Relaxed structures: In3Ga3As4Sb2

In In3Ga3As4Sb2, one Sb atom in 6 (next to 4 Ga) was replaced by Ge, Se or Te. All runs used one cell of 36 atoms, in which the atoms and the lattice relaxed.

Ge substituting for Sb (next to 4 Ga) in In3Ga3As4Sb2 (P3m1), 1 in 6, spin-polarized, relaxed in PBEsol (VASP):
{"group": "P31m", "cell": {"a": 7.344, "c": 20.859}, "sites": [["As", "1a", 0, 0, 0.1366], ["As", "2b", "1/3", "2/3", 0.1367], ["As", "3c", 0, 0.3318, 0.4586], ["As", "3c", 0, 0.3336, 0.9658], ["As", "3c", 0, 0.6662, 0.2882], ["Ga", "1a", 0, 0, 0.4978], ["Ga", "2b", "1/3", "2/3", 0.4914], ["Ga", "3c", 0, 0.6667, 0.1708], ["Ga", "3c", 0, 0.6877, 0.6541], ["Ge", "1a", 0, 0, 0.616], ["In", "1a", 0, 0, 0.0102], ["In", "2b", "1/3", "2/3", 0.0104], ["In", "3c", 0, 0.3316, 0.8409], ["In", "3c", 0, 0.3326, 0.3324], ["Sb", "2b", "1/3", "2/3", 0.6184], ["Sb", "3c", 0, 0.6657, 0.7812]]}

Se substituting for Sb (next to 4 Ga) in In3Ga3As4Sb2 (P3m1), 1 in 6, relaxed in PBEsol (VASP):
{"group": "P31m", "cell": {"a": 7.387, "c": 20.868}, "sites": [["As", "1a", 0, 0, 0.8632], ["As", "2b", "1/3", "2/3", 0.8632], ["As", "3c", 0, 0.3335, 0.5423], ["As", "3c", 0, 0.3342, 0.0335], ["As", "3c", 0, 0.6654, 0.7127], ["Ga", "1a", 0, 0, 0.5104], ["Ga", "2b", "1/3", "2/3", 0.511], ["Ga", "3c", 0, 0.6663, 0.8308], ["Ga", "3c", 0, 0.6733, 0.3402], ["In", "1a", 0, 0, 0.9898], ["In", "2b", "1/3", "2/3", 0.9894], ["In", "3c", 0, 0.3315, 0.6698], ["In", "3c", 0, 0.3351, 0.1584], ["Sb", "2b", "1/3", "2/3", 0.3843], ["Sb", "3c", 0, 0.6696, 0.2149], ["Se", "1a", 0, 0, 0.3831]]}

Te substituting for Sb (next to 4 Ga) in In3Ga3As4Sb2 (P3m1), 1 in 6, relaxed in PBEsol (VASP):
{"group": "P31m", "cell": {"a": 7.417, "c": 20.94}, "sites": [["As", "1a", 0, 0, 0.1368], ["As", "2b", "1/3", "2/3", 0.1368], ["As", "3c", 0, 0.3335, 0.2865], ["As", "3c", 0, 0.6641, 0.4557], ["As", "3c", 0, 0.6662, 0.9676], ["Ga", "1a", 0, 0, 0.4834], ["Ga", "2b", "1/3", "2/3", 0.4875], ["Ga", "3c", 0, 0.3335, 0.1688], ["Ga", "3c", 0, 0.343, 0.6629], ["In", "1a", 0, 0, 0.0108], ["In", "2b", "1/3", "2/3", 0.0109], ["In", "3c", 0, 0.6644, 0.8432], ["In", "3c", 0, 0.6667, 0.3284], ["Sb", "2b", "1/3", "2/3", 0.6149], ["Sb", "3c", 0, 0.331, 0.7875], ["Te", "1a", 0, 0, 0.6166]]}
